Trigonal Pt2Ga2Al from first principles

Pt2Ga2Al was built from Ni2Ga2Al (P-3m1) by replacing Ni by Pt.

Structure relaxed by r2SCAN in our DFT code. Relaxed separately: PBEsol (our DFT code).

Computing times, on virtual CPUs of a shared AMD EPYC server
Method | k-points | One run
r2SCAN (our DFT code) | 11×11×8 | 39 s on 1 CPU
PBEsol (our DFT code) | 11×11×8 | 25 s on 1 CPU
rSCAN (GPAW) | 11×11×8 | not given
HSE06 (our DFT code) | 9×9×7 | 35 s on 6 CPUs
RPA@r2SCAN (VASP) | n/a | not given
One run is the wall time to compute the 5-atom cell from scratch, at fixed geometry with those k-points, plus any analysis of its bands, orbitals and charges, which differs between methods. The RPA's time for a cell covers about twenty starts of its program, on the primitive cell and several k-meshes, which count as one run.

The plasma energy is the unscreened one, from the bands' slopes on the Fermi surface, which was sampled on a fine grid of its own, and not on the k-mesh. It is not the plasmon's energy, which is shifted by transitions between bands. Among metals that have been measured, Drude fits to optical data mostly come within 10% of such values for simple and noble metals. They are up to about 40% lower for transition metals and their compounds, and lower still for strongly correlated ones. The mean over directions is a root mean square. Spin-orbit coupling can matter with Pt: in tests on metals with 5d elements, it lowered the plasma energy by 5% typically and 17% at most. The resistivity is only the part that phonons cause in a perfect, ordered crystal, by the Boltzmann equation with harmonic phonons and no thermal expansion. In tests, half of 74 compounds measured 1.1 to 2 times r2SCAN's value, or 1.2 to 2.1 times PBEsol's, in part from their defects. A quarter measured more, carbides often several times as much, and a few about a third less than was computed. Spin-orbit coupling is left out, and can matter with Pt: in tests with Ta, W, Re, Ir and Pt, leaving it out put the resistivity 4 to 36% low. The mean over directions is the inverse of the mean conductivity, and is near a polycrystal's value.

The crystal is trigonal (P-3m1). Its primitive cell in extended XYZ format, in Å:
5
Lattice="4.2397 0 0 -2.1198 3.6717 0 0 0 5.1899" pbc="T T T"
Al 0 0 0
Pt 0 2.448 0.835
Pt 2.12 1.224 4.355
Ga 0 2.448 3.344
Ga 2.12 1.224 1.846

Property | Method and value
Formation energy (eV/atom) | r2SCAN gives −0.795, PBEsol gives −0.743
Volume per atom (Å³) | r2SCAN gives 16.16, PBEsol gives 16.07
Resistivity from phonons at 300 K (mean over directions), in μΩ cm | r2SCAN gives 8.99, PBEsol gives 10.45
Drude plasma energy (mean over directions), in eV | r2SCAN gives 5.61, PBEsol gives 5.44

It has no band gap in r2SCAN. It has none in HSE06 either.

At 0 K, r2SCAN finds no imaginary vibration in a supercell of 240 atoms. The RPA's numerical error is about 5 meV per atom in a crystal with a clear gap and 15 in one without, or at times three times that, so it doesn't resolve smaller differences. In RPA@r2SCAN (VASP), at the r2SCAN geometry, this crystal's formation energy from the elements is −0.772 eV/atom.